Relaxed structures: KPbBi

Films of KPbBi with (10-10) faces were cut to different thicknesses. Each has the bulk's composition, and bare surfaces. Indices refer to the conventional cell of the ordered crystal (P63mc). The in-plane lattice was held at the bulk's, and all atoms relaxed.

KPbBi (P63mc), relaxed in PBEsol (GPAW):
{"group": "P6_3mc", "cell": {"a": 4.63, "c": 12.548}, "sites": [["Bi", "2b", "1/3", "2/3", 0.3182], ["K", "2b", "1/3", "2/3", 0.0009], ["Pb", "2a", 0, 0, 0.2001]]}

The (10-10) surface of KPbBi (P63mc), 4.0 Å film, relaxed in r2SCAN (VASP):
6
Lattice="4.6875 0 0 0 12.6487 0 0 0 15.6851" pbc="T T F"
Bi 0 3.307 5.701
K 0 6.552 7.089
Pb 2.344 2.548 7.38
Pb 2.344 8.872 8.305
K 0 0.228 8.596
Bi 0 9.632 9.984

The (10-10) surface of KPbBi (P63mc), 4.0 Å film, relaxed in PBEsol (GPAW):
6
Lattice="4.63 0 0 0 12.5496 0 0 0 15.6851" pbc="T T F"
Bi 0 3.414 5.559
Pb 2.315 2.441 7.115
K 0 6.455 7.28
K 0 0.18 8.405
Pb 2.315 8.716 8.57
Bi 0 9.688 10.126

The (10-10) surface of KPbBi (P63mc), 8.1 Å film, relaxed in r2SCAN (VASP):
12
Lattice="4.6875 0 0 0 12.6487 0 0 0 19.7126" pbc="T T F"
K 0 6.244 6.267
Bi 0 2.656 6.389
Pb 2.344 9.316 7.061
Pb 2.344 3.831 7.921
Bi 0 8.881 8.935
K 0 0.211 9.013
K 2.344 6.535 10.7
Bi 2.344 2.556 10.778
Pb 0 10.156 11.792
Pb 0 2.991 12.652
Bi 2.344 8.98 13.323
K 2.344 12.568 13.446

The (10-10) surface of KPbBi (P63mc), 8.1 Å film, relaxed in PBEsol (GPAW):
12
Lattice="4.63 0 0 0 12.5496 0 0 0 19.7126" pbc="T T F"
K 0 6.198 6.254
Bi 0 2.663 6.451
Pb 2.315 9.154 7.049
Pb 2.315 3.839 7.979
Bi 0 8.814 8.938
K 0 0.226 9.028
K 2.315 6.501 10.685
Bi 2.315 2.539 10.775
Pb 0 10.114 11.734
Pb 0 2.879 12.663
Bi 2.315 8.938 13.262
K 2.315 12.473 13.459

The (10-10) surface of KPbBi (P63mc), 12.1 Å film, relaxed in r2SCAN (VASP):
18
Lattice="4.6875 0 0 0 12.6487 0 0 0 23.7402" pbc="T T F"
Bi 0 2.858 6.164
K 0 6.482 6.359
Pb 2.344 9.472 7.379
Pb 2.344 3.657 7.848
K 0 0.031 8.556
Bi 0 8.859 9.161
K 2.344 6.334 10.415
Bi 2.344 2.131 10.514
Pb 0 3.721 11.739
Pb 0 10.045 12.002
Bi 2.344 8.455 13.226
K 2.344 0.01 13.326
Bi 0 2.535 14.579
K 0 6.356 15.184
Pb 2.344 9.982 15.893
Pb 2.344 3.148 16.361
K 0 0.157 17.381
Bi 0 9.183 17.576

The (10-10) surface of KPbBi (P63mc), 12.1 Å film, relaxed in PBEsol (GPAW):
18
Lattice="4.63 0 0 0 12.5496 0 0 0 23.7402" pbc="T T F"
Bi 0 2.88 6.217
K 0 6.455 6.438
Pb 2.315 9.406 7.433
Pb 2.315 3.594 7.934
K 0 0.031 8.564
Bi 0 8.805 9.219
K 2.315 6.272 10.4
Bi 2.315 2.062 10.555
Pb 0 3.698 11.708
Pb 0 9.973 12.033
Bi 2.315 8.337 13.185
K 2.315 12.547 13.34
Bi 0 2.531 14.521
K 0 6.305 15.177
Pb 2.315 9.869 15.806
Pb 2.315 3.131 16.307
K 0 0.18 17.302
Bi 0 9.155 17.523

The (10-10) surface of KPbBi (P63mc), 16.1 Å film, relaxed in r2SCAN (VASP):
24
Lattice="4.6875 0 0 0 12.6487 0 0 0 27.7678" pbc="T T F"
Bi 0 2.85 6.171
K 0 6.488 6.321
Pb 2.344 9.554 7.401
Pb 2.344 3.686 7.834
K 0 0.027 8.583
Bi 0 8.767 9.131
K 2.344 6.319 10.441
Bi 2.344 2.202 10.525
Pb 0 3.715 11.831
Pb 0 10.114 11.89
Bi 2.344 8.604 13.207
K 2.344 12.601 13.23
K 0 6.277 14.538
Bi 0 2.279 14.561
Pb 2.344 3.789 15.878
Pb 2.344 10.039 15.937
Bi 0 8.527 17.243
K 0 12.644 17.327
Bi 2.344 2.443 18.636
K 2.344 6.352 19.185
Pb 0 10.01 19.934
Pb 0 3.229 20.366
K 2.344 0.163 21.447
Bi 2.344 9.174 21.597

The (10-10) surface of KPbBi (P63mc), 16.1 Å film, relaxed in PBEsol (GPAW):
24
Lattice="4.63 0 0 0 12.5496 0 0 0 27.7678" pbc="T T F"
Bi 0 2.801 6.265
K 0 6.384 6.434
Pb 2.315 9.537 7.462
Pb 2.315 3.662 7.921
K 0 0.037 8.664
Bi 0 8.671 9.164
K 2.315 6.264 10.485
Bi 2.315 2.17 10.573
Pb 0 3.687 11.854
Pb 0 10.054 11.879
Bi 2.315 8.558 13.196
K 2.315 12.514 13.266
K 0 6.239 14.502
Bi 0 2.283 14.572
Pb 2.315 3.779 15.889
Pb 2.315 9.961 15.914
Bi 0 8.445 17.195
K 0 12.539 17.283
Bi 2.315 2.396 18.603
K 2.315 6.312 19.104
Pb 0 9.937 19.847
Pb 0 3.263 20.306
K 2.315 0.109 21.334
Bi 2.315 9.076 21.503
